Relaxed structures: WMoC2

Films of WMoC2 with (100) faces were cut to different thicknesses. Each has the bulk's composition, and bare surfaces. Indices refer to the conventional cell of the ordered crystal (Imm2). On the hexagonal axes of the simpler crystal in which Mo and W aren't told apart, (100) is of the type {11-20}. The in-plane lattice was held at the bulk's, and all atoms relaxed.

WMoC2 (Imm2), relaxed in r2SCAN+rVV10:
{"group": "Imm2", "cell": {"a": 2.906, "b": 11.294, "c": 5.035}, "sites": [["C", "2a", 0, 0, 0.331], ["C", "2b", 0, 0.5, 0.3359], ["C", "4d", 0, 0.25, 0.3332], ["Mo", "4d", 0, 0.3753, 0.9992], ["W", "4d", 0, 0.1253, 0.0008]]}

The (100) surface of WMoC2 (Imm2), 4.3 Å film, relaxed in r2SCAN:
24
Lattice="5.0448 0 0 0 11.306 0 0 0 15.8948" pbc="T T F"
C 0.925 0 6.627
W 2.394 1.413 6.613
C 0.943 2.834 6.643
Mo 2.423 4.238 6.592
Mo 2.423 7.068 6.592
C 0.943 8.472 6.643
W 2.394 9.893 6.613
C 0.962 5.653 6.656
C 3.375 0 7.947
Mo 5.026 1.407 7.947
C 3.396 2.826 7.947
W 5.044 4.235 7.947
C 3.416 5.653 7.947
W 5.044 7.071 7.947
C 3.396 8.48 7.947
Mo 5.026 9.899 7.947
C 0.962 5.653 9.239
C 0.925 0 9.268
W 2.394 1.413 9.281
C 0.943 2.834 9.252
Mo 2.423 4.238 9.303
Mo 2.423 7.068 9.303
C 0.943 8.472 9.252
W 2.394 9.893 9.281

The (100) surface of WMoC2 (Imm2), 4.3 Å film, relaxed in PBEsol:
24
Lattice="5.016 0 0 0 11.2655 0 0 0 15.8948" pbc="T T F"
C 0.921 0 6.637
W 2.39 1.409 6.615
Mo 2.412 4.223 6.599
Mo 2.412 7.042 6.599
W 2.39 9.857 6.615
C 0.937 2.822 6.651
C 0.954 5.633 6.664
C 0.937 8.443 6.651
C 3.354 0 7.947
Mo 4.999 1.405 7.947
C 3.367 2.818 7.947
W 5.011 4.222 7.947
C 3.379 5.633 7.947
W 5.011 7.044 7.947
C 3.367 8.447 7.947
Mo 4.999 9.861 7.947
C 0.937 2.822 9.244
C 0.954 5.633 9.231
C 0.937 8.443 9.244
C 0.921 0 9.258
W 2.39 1.409 9.28
Mo 2.412 4.223 9.296
Mo 2.412 7.042 9.296
W 2.39 9.857 9.28

The (100) surface of WMoC2 (Imm2), 4.3 Å film, relaxed in r2SCAN+rVV10:
24
Lattice="5.0352 0 0 0 11.2945 0 0 0 15.8948" pbc="T T F"
C 0.921 0 6.625
W 2.392 1.411 6.612
C 0.939 2.831 6.641
Mo 2.422 4.234 6.59
Mo 2.422 7.061 6.59
C 0.939 8.463 6.641
W 2.392 9.883 6.612
C 0.958 5.647 6.654
C 3.367 0 7.947
Mo 5.016 1.406 7.947
C 3.388 2.824 7.947
W 5.035 4.231 7.947
C 3.406 5.647 7.947
W 5.035 7.063 7.947
C 3.388 8.471 7.947
Mo 5.016 9.888 7.947
C 0.958 5.647 9.241
C 0.921 0 9.27
W 2.392 1.411 9.283
C 0.939 2.831 9.254
Mo 2.422 4.234 9.305
Mo 2.422 7.061 9.305
C 0.939 8.463 9.254
W 2.392 9.883 9.283

The (100) surface of WMoC2 (Imm2), 5.8 Å film, relaxed in r2SCAN:
32
Lattice="5.0448 0 0 0 11.306 0 0 0 17.3422" pbc="T T F"
W 2.401 1.407 6.622
Mo 2.41 4.233 6.585
C 0.962 5.653 6.647
Mo 2.41 7.073 6.585
W 2.401 9.899 6.622
C 0.941 0 6.66
C 0.951 2.822 6.653
C 0.951 8.484 6.653
C 3.364 0 7.945
C 3.377 2.824 7.922
W 5.035 4.236 7.929
C 3.388 5.653 7.899
W 5.035 7.07 7.929
C 3.377 8.482 7.922
Mo 5.04 1.409 7.951
Mo 5.04 9.898 7.951
C 0.866 0 9.444
W 2.512 1.417 9.413
C 0.854 2.829 9.42
Mo 2.518 4.244 9.391
C 0.842 5.653 9.397
Mo 2.518 7.062 9.391
C 0.854 8.477 9.42
W 2.512 9.889 9.413
C 3.485 0 10.696
C 3.474 2.831 10.689
W 4.923 4.246 10.72
C 3.464 5.653 10.682
W 4.923 7.06 10.72
C 3.474 8.475 10.689
Mo 4.933 1.42 10.757
Mo 4.933 9.886 10.757

The (100) surface of WMoC2 (Imm2), 5.8 Å film, relaxed in PBEsol:
32
Lattice="5.016 0 0 0 11.2655 0 0 0 17.3422" pbc="T T F"
W 2.396 1.404 6.627
Mo 2.405 4.219 6.598
Mo 2.405 7.047 6.598
W 2.396 9.862 6.627
C 0.935 0 6.667
C 0.946 2.813 6.663
C 0.961 5.633 6.662
C 0.946 8.453 6.663
C 3.35 2.815 7.935
W 5.004 4.221 7.934
C 3.358 5.633 7.917
W 5.004 7.044 7.934
C 3.35 8.45 7.935
C 3.341 0 7.952
Mo 5.009 1.404 7.951
Mo 5.009 9.861 7.951
C 0.85 0 9.425
W 2.496 1.412 9.408
C 0.842 2.818 9.407
Mo 2.501 4.228 9.391
C 0.833 5.633 9.39
Mo 2.501 7.037 9.391
C 0.842 8.448 9.407
W 2.496 9.854 9.408
C 3.469 0 10.68
Mo 4.913 1.414 10.744
C 3.454 2.82 10.679
W 4.904 4.229 10.716
C 3.443 5.633 10.676
W 4.904 7.036 10.716
C 3.454 8.445 10.679
Mo 4.913 9.852 10.744

The (100) surface of WMoC2 (Imm2), 5.8 Å film, relaxed in r2SCAN+rVV10:
32
Lattice="5.0352 0 0 0 11.2945 0 0 0 17.3422" pbc="T T F"
W 2.399 1.405 6.622
Mo 2.409 4.228 6.585
C 0.96 5.647 6.647
Mo 2.409 7.066 6.585
W 2.399 9.889 6.622
C 0.937 0 6.658
C 0.948 2.819 6.652
C 0.948 8.476 6.652
C 3.357 0 7.947
C 3.369 2.821 7.925
W 5.025 4.231 7.931
C 3.38 5.647 7.902
W 5.025 7.063 7.931
C 3.369 8.473 7.925
Mo 5.031 1.407 7.952
Mo 5.031 9.887 7.952
C 0.863 0 9.44
W 2.508 1.416 9.412
C 0.852 2.826 9.418
Mo 2.513 4.24 9.39
C 0.839 5.647 9.395
Mo 2.513 7.054 9.39
C 0.852 8.469 9.418
W 2.508 9.879 9.412
C 3.477 0 10.695
C 3.465 2.828 10.69
W 4.916 4.242 10.72
C 3.455 5.647 10.684
W 4.916 7.052 10.72
C 3.465 8.466 10.69
Mo 4.927 1.419 10.757
Mo 4.927 9.875 10.757

The (100) surface of WMoC2 (Imm2), 7.2 Å film, relaxed in r2SCAN:
40
Lattice="5.0448 0 0 0 11.306 0 0 0 18.7896" pbc="T T F"
C 0.948 0 6.64
W 2.412 1.41 6.6
C 0.959 2.831 6.648
Mo 2.427 4.236 6.576
Mo 2.427 7.07 6.576
C 0.959 8.475 6.648
W 2.412 9.896 6.6
C 0.973 5.653 6.655
C 3.352 0 7.934
Mo 5.032 1.409 7.94
C 3.371 2.828 7.928
W 5.035 4.236 7.945
C 3.389 5.653 7.92
W 5.035 7.07 7.945
C 3.371 8.478 7.928
Mo 5.032 9.897 7.94
C 0.829 0 9.395
W 2.502 1.419 9.395
C 0.827 2.828 9.395
Mo 2.522 4.245 9.395
C 0.825 5.653 9.395
Mo 2.522 7.061 9.395
C 0.827 8.478 9.395
W 2.502 9.887 9.395
W 5.035 4.236 10.845
W 5.035 7.07 10.845
C 3.352 0 10.856
Mo 5.032 1.409 10.85
C 3.371 2.828 10.862
C 3.389 5.653 10.87
C 3.371 8.478 10.862
Mo 5.032 9.897 10.85
C 0.948 0 12.149
C 0.959 2.831 12.141
C 0.973 5.653 12.134
C 0.959 8.475 12.141
W 2.412 1.41 12.189
Mo 2.427 4.236 12.213
Mo 2.427 7.07 12.213
W 2.412 9.896 12.189

The (100) surface of WMoC2 (Imm2), 7.2 Å film, relaxed in PBEsol:
40
Lattice="5.016 0 0 0 11.2655 0 0 0 18.7896" pbc="T T F"
W 2.406 1.405 6.61
Mo 2.418 4.221 6.592
Mo 2.418 7.045 6.592
W 2.406 9.86 6.61
C 0.942 0 6.654
C 0.954 2.819 6.663
C 0.97 5.633 6.673
C 0.954 8.446 6.663
C 3.335 0 7.945
Mo 5.004 1.405 7.946
C 3.347 2.817 7.94
W 5.005 4.221 7.95
C 3.359 5.633 7.934
W 5.005 7.044 7.95
C 3.347 8.448 7.94
Mo 5.004 9.861 7.946
C 0.82 0 9.395
W 2.488 1.413 9.395
C 0.819 2.816 9.395
Mo 2.503 4.229 9.395
C 0.817 5.633 9.395
Mo 2.503 7.037 9.395
C 0.819 8.45 9.395
W 2.488 9.853 9.395
C 3.335 0 10.845
Mo 5.004 1.405 10.843
C 3.347 2.817 10.849
W 5.005 4.221 10.84
W 5.005 7.044 10.84
C 3.347 8.448 10.849
Mo 5.004 9.861 10.843
C 3.359 5.633 10.855
C 0.942 0 12.136
C 0.954 2.819 12.127
C 0.97 5.633 12.116
C 0.954 8.446 12.127
W 2.406 1.405 12.18
Mo 2.418 4.221 12.197
Mo 2.418 7.045 12.197
W 2.406 9.86 12.18

The (100) surface of WMoC2 (Imm2), 7.2 Å film, relaxed in r2SCAN+rVV10:
40
Lattice="5.0352 0 0 0 11.2945 0 0 0 18.7896" pbc="T T F"
C 0.943 0 6.64
W 2.409 1.408 6.602
C 0.955 2.828 6.649
Mo 2.425 4.231 6.578
Mo 2.425 7.063 6.578
C 0.955 8.466 6.649
W 2.409 9.887 6.602
C 0.97 5.647 6.657
C 3.346 0 7.937
Mo 5.022 1.408 7.942
C 3.364 2.824 7.931
W 5.025 4.232 7.947
C 3.381 5.647 7.923
W 5.025 7.062 7.947
C 3.364 8.47 7.931
Mo 5.022 9.887 7.942
C 0.827 0 9.395
W 2.498 1.417 9.395
C 0.826 2.825 9.395
Mo 2.517 4.24 9.395
C 0.823 5.647 9.395
Mo 2.517 7.054 9.395
C 0.826 8.47 9.395
W 2.498 9.877 9.395
Mo 5.022 1.408 10.848
W 5.025 4.232 10.843
W 5.025 7.062 10.843
Mo 5.022 9.887 10.848
C 3.346 0 10.853
C 3.364 2.824 10.859
C 3.381 5.647 10.866
C 3.364 8.47 10.859
C 0.955 2.828 12.141
C 0.97 5.647 12.133
C 0.955 8.466 12.141
C 0.943 0 12.15
W 2.409 1.408 12.188
Mo 2.425 4.231 12.212
Mo 2.425 7.063 12.212
W 2.409 9.887 12.188
